Relaxed structures: MgMn2P2O8F2

One point defect at a time was put into MgMn2P2O8F2: F vacancy (next to 1 Mg and 1 Mn); Mg-on-Mn antisite (site 1 of 2). The perfect cell has 30 atoms. Its lattice was held, and the atoms relaxed.

A neutral F vacancy (next to 1 Mg and 1 Mn) in MgMn2P2O8F2 (P1), 30-atom cell, spin-polarized, relaxed in HSE06:
29
Lattice="-4.388 -5.3433 -0.0042 -2.8366 2.5844 -6.5527 3.0133 -2.7554 -6.5695" pbc="T T T"
O -3.755 -3.728 -11.465
O 0.745 -0.77 -11.31
F -1.816 -1.906 -10.499
P -3.611 -4.843 -10.411
O -2.314 -4.71 -9.619
O -4.785 -4.868 -9.432
Mn -1.792 -0.668 -8.903
O -2.407 -6.879 -8.022
O -3.166 -1.684 -7.932
O -0.597 -1.701 -7.87
F -0.942 -4.514 -7.132
P 0.697 -1.363 -7.142
P -4.355 -1.483 -6.958
Mg -2.548 -3.534 -6.678
O -3.7 -5.26 -6.629
Mg -1.391 -7.681 -6.388
O -4.328 -0.064 -6.381
O 0.98 -2.428 -6.078
O -4.156 -2.622 -5.958
Mn 0.103 -4.499 -5.52
Mn -5.095 -4.621 -5.154
O -1.416 -3.493 -4.903
O -1.601 -1.044 -4.931
P -1.45 -2.207 -3.994
F -3.838 -4.609 -3.648
O -0.17 -2.131 -3.158
O -2.609 -2.266 -3.007
Mn -4.032 -3.174 -2.337
O -2.906 -4.311 -1.052

A neutral F vacancy (next to 1 Mg and 1 Mn) in MgMn2P2O8F2 (P1), 30-atom cell, spin-polarized, relaxed in PBEsol:
29
Lattice="-4.3394 -5.2652 0.0087 -2.8425 2.5933 -6.5216 3.0486 -2.7561 -6.5474" pbc="T T T"
O -3.728 -3.662 -11.402
O 0.849 -0.793 -11.22
F -1.758 -1.866 -10.396
P -3.545 -4.755 -10.317
O -2.282 -4.538 -9.47
O -4.742 -4.815 -9.35
Mn -1.804 -0.659 -8.832
O -2.372 -6.826 -8.007
O -3.159 -1.721 -7.912
O -0.637 -1.733 -7.763
F -0.86 -4.555 -7.16
P 0.705 -1.378 -7.095
P -4.339 -1.484 -6.906
Mg -2.416 -3.438 -6.822
O -3.632 -5.176 -6.577
Mg -1.326 -7.659 -6.352
O -4.266 -0.067 -6.329
O 1.022 -2.437 -6.016
O -4.09 -2.646 -5.901
Mn 0.158 -4.472 -5.487
Mn -4.966 -4.437 -5.195
O -1.39 -3.356 -4.975
O -1.482 -0.869 -4.885
P -1.417 -2.117 -4.005
F -3.809 -4.515 -3.625
O -2.643 -2.153 -3.077
O -0.173 -2.107 -3.093
Mn -4.018 -3.091 -2.329
O -2.884 -4.339 -1.029

A neutral F vacancy (next to 1 Mg and 1 Mn) in MgMn2P2O8F2 (P1), 30-atom cell, spin-polarized, relaxed in r2SCAN:
29
Lattice="-4.3479 -5.2508 0.0185 -2.8425 2.5937 -6.5155 3.0521 -2.7344 -6.534" pbc="T T T"
O -3.725 -3.611 -11.362
O 0.84 -0.737 -11.165
F -1.755 -1.83 -10.401
P -3.565 -4.691 -10.27
O -2.32 -4.489 -9.404
O -4.776 -4.729 -9.329
Mn -1.807 -0.627 -8.824
O -2.362 -6.821 -7.99
O -3.168 -1.69 -7.901
O -0.609 -1.71 -7.787
F -0.856 -4.527 -7.154
P 0.72 -1.368 -7.106
P -4.327 -1.467 -6.879
Mg -2.436 -3.44 -6.833
O -3.615 -5.163 -6.59
Mg -1.328 -7.62 -6.304
O -4.267 -0.041 -6.325
O 1.018 -2.417 -6.021
O -4.054 -2.599 -5.87
Mn 0.16 -4.442 -5.488
Mn -4.971 -4.435 -5.154
O -1.394 -3.38 -4.956
O -1.521 -0.915 -4.902
P -1.437 -2.129 -4.007
F -3.791 -4.524 -3.577
O -2.649 -2.167 -3.069
O -0.195 -2.098 -3.107
Mn -4.024 -3.097 -2.326
O -2.875 -4.329 -0.975

A neutral Mg-on-Mn antisite (site 1 of 2) in MgMn2P2O8F2 (P1), 30-atom cell, spin-polarized, relaxed in HSE06:
30
Lattice="-4.388 -5.3433 -0.0042 -2.8366 2.5844 -6.5527 3.0133 -2.7554 -6.5695" pbc="T T T"
O -3.429 -6.091 -11.41
O -3.821 -3.688 -11.364
P -3.54 -4.832 -10.437
F -1.792 -1.843 -10.375
O -2.212 -4.671 -9.684
O -4.633 -5.069 -9.403
Mn -1.79 -0.627 -8.866
O -2.511 -6.818 -8.008
O -3.225 -1.703 -8.031
O -0.696 -1.785 -7.683
F -1.108 -4.57 -7.078
P -4.45 -1.613 -7.074
P 0.678 -1.537 -7.024
F -1.794 0.777 -6.941
Mg -2.151 -3.025 -6.797
O -3.784 -5.546 -6.254
O -4.428 -0.337 -6.317
O -4.175 -2.924 -6.235
O 1.054 -2.75 -6.18
Mg 0.027 -4.602 -5.388
Mn -5.09 -4.53 -5.405
O -1.401 -3.066 -4.941
O -1.579 -0.609 -4.653
F -4.082 -4.326 -3.967
P -1.404 -1.964 -3.881
O -0.106 -1.92 -3.068
O -2.565 -2.121 -2.907
Mn -4.059 -3.045 -2.228
O -2.988 -4.407 -1.225
Mg -0.038 -0.159 -0.157

A neutral Mg-on-Mn antisite (site 1 of 2) in MgMn2P2O8F2 (P1), 30-atom cell, spin-polarized, relaxed in PBEsol:
30
Lattice="-4.3394 -5.2652 0.0087 -2.8425 2.5933 -6.5216 3.0486 -2.7561 -6.5474" pbc="T T T"
O -3.398 -6.032 -11.385
O -3.738 -3.59 -11.296
P -3.468 -4.774 -10.405
F -1.742 -1.767 -10.257
O -2.122 -4.617 -9.64
O -4.547 -4.986 -9.323
Mn -1.767 -0.563 -8.79
O -2.443 -6.79 -7.996
O -3.207 -1.638 -8.015
O -0.693 -1.76 -7.626
F -1.042 -4.546 -7.096
F -1.783 0.739 -7.078
P -4.419 -1.497 -7.022
P 0.707 -1.507 -6.987
Mg -2.155 -3.027 -6.779
O -4.368 -0.176 -6.312
O -3.653 -5.405 -6.243
O -4.131 -2.787 -6.149
O 1.065 -2.721 -6.11
Mg 0.084 -4.523 -5.354
Mn -5.018 -4.433 -5.377
O -1.407 -3.128 -4.896
O -1.556 -0.651 -4.669
P -1.383 -1.977 -3.873
F -4.04 -4.188 -3.784
O -0.05 -1.909 -3.079
O -2.51 -2.102 -2.824
Mn -4.022 -3.012 -2.213
O -2.972 -4.334 -1.175
Mg -0.091 -0.288 -0.231

A neutral Mg-on-Mn antisite (site 1 of 2) in MgMn2P2O8F2 (P1), 30-atom cell, spin-polarized, relaxed in r2SCAN:
30
Lattice="-4.3479 -5.2508 0.0185 -2.8425 2.5937 -6.5155 3.0521 -2.7344 -6.534" pbc="T T T"
O -3.395 -5.973 -11.358
O -3.748 -3.549 -11.261
P -3.476 -4.723 -10.372
F -1.714 -1.77 -10.285
O -2.134 -4.576 -9.619
O -4.549 -4.947 -9.302
Mn -1.764 -0.566 -8.792
O -2.461 -6.765 -7.967
O -3.216 -1.646 -8.01
O -0.684 -1.757 -7.6
F -1.048 -4.52 -7.051
P -4.423 -1.503 -7.025
P 0.708 -1.505 -6.97
F -1.763 0.75 -7.009
Mg -2.15 -3.005 -6.748
O -4.378 -0.183 -6.331
O -3.668 -5.393 -6.22
O -4.131 -2.773 -6.132
O 1.072 -2.702 -6.091
Mn -5.032 -4.41 -5.36
Mg 0.088 -4.502 -5.347
O -1.396 -3.083 -4.872
O -1.57 -0.622 -4.658
F -4.054 -4.19 -3.825
P -1.383 -1.943 -3.85
O -0.066 -1.866 -3.054
O -2.516 -2.07 -2.824
Mn -4.032 -2.999 -2.2
O -2.97 -4.345 -1.173
Mg -0.103 -0.295 -0.23
